Relaxed structures: AuCu3Sn4

A uniaxial stress strained AuCu3Sn4 along [11-20]. Positive strain is tensile. The atoms and the rest of the lattice relaxed, so that the only stress is the imposed one.

AuCu3Sn4 (P-3m1), relaxed in r2SCAN (VASP):
{"group": "P-3m1", "cell": {"a": 4.197, "c": 10.306}, "sites": [["Au", "1b", 0, 0, 0.5], ["Cu", "1a", 0, 0, 0], ["Cu", "2c", 0, 0, 0.2409], ["Sn", "2d", "1/3", "2/3", 0.3572], ["Sn", "2d", "1/3", "2/3", 0.8804]]}

AuCu3Sn4 (P-3m1), -1% uniaxial strain along [11-20], relaxed in r2SCAN (VASP):
{"group": "C2/m", "cell": {"a": 7.318, "b": 4.155, "c": 10.315, "beta": 90.12}, "sites": [["Au", "2c", 0, 0, 0.5], ["Cu", "2a", 0, 0, 0], ["Cu", "4i", 0.0007, 0, 0.2409], ["Sn", "4i", 0.1687, 0.5, 0.8802], ["Sn", "4i", 0.1696, 0.5, 0.3572]]}

AuCu3Sn4 (P-3m1), -1% uniaxial strain along [11-20], relaxed in PBEsol (VASP):
{"group": "C2/m", "cell": {"a": 7.278, "b": 4.133, "c": 10.244, "beta": 90.11}, "sites": [["Au", "2c", 0, 0, 0.5], ["Cu", "2a", 0, 0, 0], ["Cu", "4i", 0.0005, 0, 0.2411], ["Sn", "4i", 0.1686, 0.5, 0.8803], ["Sn", "4i", 0.1694, 0.5, 0.3578]]}

AuCu3Sn4 (P-3m1), -0.5% uniaxial strain along [11-20], relaxed in r2SCAN (VASP):
{"group": "C2/m", "cell": {"a": 7.294, "b": 4.176, "c": 10.311, "beta": 90.06}, "sites": [["Au", "2c", 0, 0, 0.5], ["Cu", "2a", 0, 0, 0], ["Cu", "4i", 0.0004, 0, 0.2409], ["Sn", "4i", 0.1677, 0.5, 0.8803], ["Sn", "4i", 0.1682, 0.5, 0.3572]]}

AuCu3Sn4 (P-3m1), -0.5% uniaxial strain along [11-20], relaxed in PBEsol (VASP):
{"group": "C2/m", "cell": {"a": 7.255, "b": 4.154, "c": 10.238, "beta": 90.06}, "sites": [["Au", "2c", 0, 0, 0.5], ["Cu", "2a", 0, 0, 0], ["Cu", "4i", 0.0003, 0, 0.2412], ["Sn", "4i", 0.1677, 0.5, 0.8803], ["Sn", "4i", 0.1681, 0.5, 0.3578]]}

AuCu3Sn4 (P-3m1), +0.5% uniaxial strain along [11-20], relaxed in r2SCAN (VASP):
{"group": "C2/m", "cell": {"a": 7.245, "b": 4.218, "c": 10.299, "beta": 90.07}, "sites": [["Au", "2c", 0, 0, 0.5], ["Cu", "2a", 0, 0, 0], ["Cu", "4i", 0.0004, 0, 0.2409], ["Sn", "4i", 0.1651, 0.5, 0.6428], ["Sn", "4i", 0.1656, 0.5, 0.1196]]}

AuCu3Sn4 (P-3m1), +0.5% uniaxial strain along [11-20], relaxed in PBEsol (VASP):
{"group": "C2/m", "cell": {"a": 7.209, "b": 4.196, "c": 10.222, "beta": 90.07}, "sites": [["Au", "2c", 0, 0, 0.5], ["Cu", "2a", 0, 0, 0], ["Cu", "4i", 0.0002, 0, 0.2412], ["Sn", "4i", 0.1653, 0.5, 0.6422], ["Sn", "4i", 0.1656, 0.5, 0.1196]]}

AuCu3Sn4 (P-3m1), +1% uniaxial strain along [11-20], relaxed in r2SCAN (VASP):
{"group": "C2/m", "cell": {"a": 7.222, "b": 4.239, "c": 10.293, "beta": 90.14}, "sites": [["Au", "2c", 0, 0, 0.5], ["Cu", "2a", 0, 0, 0], ["Cu", "4i", 0.0008, 0, 0.2409], ["Sn", "4i", 0.1637, 0.5, 0.6427], ["Sn", "4i", 0.1646, 0.5, 0.1197]]}

AuCu3Sn4 (P-3m1), +1% uniaxial strain along [11-20], relaxed in PBEsol (VASP):
{"group": "C2/m", "cell": {"a": 7.185, "b": 4.217, "c": 10.218, "beta": 90.13}, "sites": [["Au", "2c", 0, 0, 0.5], ["Cu", "2a", 0, 0, 0], ["Cu", "4i", 0.0006, 0, 0.2412], ["Sn", "4i", 0.1639, 0.5, 0.642], ["Sn", "4i", 0.1647, 0.5, 0.1197]]}

AuCu3Sn4 (P-3m1), +1% uniaxial strain along [11-20], other dimensions held, relaxed in r2SCAN (VASP):
{"group": "C2/m", "cell": {"a": 7.27, "b": 4.239, "c": 10.305, "beta": 90.0}, "sites": [["Au", "2c", 0, 0, 0.5], ["Cu", "2a", 0, 0, 0], ["Cu", "4i", 0.0004, 0, 0.241], ["Sn", "4i", 0.1649, 0.5, 0.6425], ["Sn", "4i", 0.1654, 0.5, 0.1197]]}

AuCu3Sn4 (P-3m1), +1% uniaxial strain along [11-20], other dimensions held, relaxed in PBEsol (VASP):
{"group": "C2/m", "cell": {"a": 7.231, "b": 4.217, "c": 10.231, "beta": 90.0}, "sites": [["Au", "2c", 0, 0, 0.5], ["Cu", "2a", 0, 0, 0], ["Cu", "4i", 0.0003, 0, 0.2412], ["Sn", "4i", 0.165, 0.5, 0.6419], ["Sn", "4i", 0.1655, 0.5, 0.1197]]}
